Monoclinic NiAg2Sn4 from first principles

NiAg2Sn4 was derived from PdAg2Sn4 (C2/m) by replacing Pd by Ni.

r2SCAN: meta-GGA DFT (our DFT code), gave the structure
PBEsol: plane-wave DFT (our DFT code), relaxed for itself
PET-OMat-S: machine-learned potential, relaxed for itself
optPBE-vdW: plane-wave DFT (VASP), relaxed for itself

Computing times, on virtual CPUs of a shared AMD EPYC server
Method | k-points | One run
r2SCAN (our DFT code) | 9×9×7 | 2.1 min on 1 CPU
PBEsol (our DFT code) | 9×9×7 | 95 s on 1 CPU
optPBE-vdW (VASP) | 9×9×7 | not given
r2SCAN+rVV10 (our DFT code) | 9×9×7 | 79 s on 1 CPU
PET-OMat-S | n/a | under 1 s on 1 CPU
One run is the wall time to compute the 7-atom cell from scratch, at fixed geometry with those k-points, plus any analysis of its bands, orbitals and charges, which differs between methods.

The properties listed below are for a state with no moment on Ni. optPBE-vdW is a nonlocal van der Waals functional whose exchange was fitted to molecular dimers. The density of states is a broadened average over interpolated bands, and can be 20% or more from the value at the Fermi level itself.

data_NiAg2Sn4
_symmetry_space_group_name_H-M 'C2/m'
_symmetry_Int_Tables_number 12
_cell_length_a 12.792
_cell_length_b 4.194
_cell_length_c 5.727
_cell_angle_alpha 90
_cell_angle_beta 102.03
_cell_angle_gamma 90
loop_
_atom_site_label
_atom_site_fract_x
_atom_site_fract_y
_atom_site_fract_z
Ni1 0 0 0
Ag1 0.2021 0 0.3424
Sn1 0.8281 0 0.1657
Sn2 0.5386 0 0.2771

At 0 K, PBEsol finds no imaginary vibration at the zone centre.

Formation energy (eV/atom): r2SCAN gives 0.006, PBEsol gives −0.109, PET-OMat-S gives −0.069, optPBE-vdW gives −0.037
Volume per atom (Å³): r2SCAN gives 21.46, PBEsol gives 20.81, PET-OMat-S gives 21.99, optPBE-vdW gives 22.49
Bulk modulus (GPa): r2SCAN gives 75, PBEsol gives 83, PET-OMat-S gives 66
Density of states at E_F (states/eV per atom): r2SCAN gives 0.36, PBEsol gives 0.38, optPBE-vdW gives 0.42
Shear modulus (GPa): r2SCAN gives 32, PBEsol gives 29, PET-OMat-S gives 25
Debye temperature from elasticity (K): r2SCAN gives 234, PBEsol gives 226, PET-OMat-S gives 210
Highest phonon at Γ (cm⁻¹): PBEsol gives 220, PET-OMat-S gives 206

It has no band gap in r2SCAN.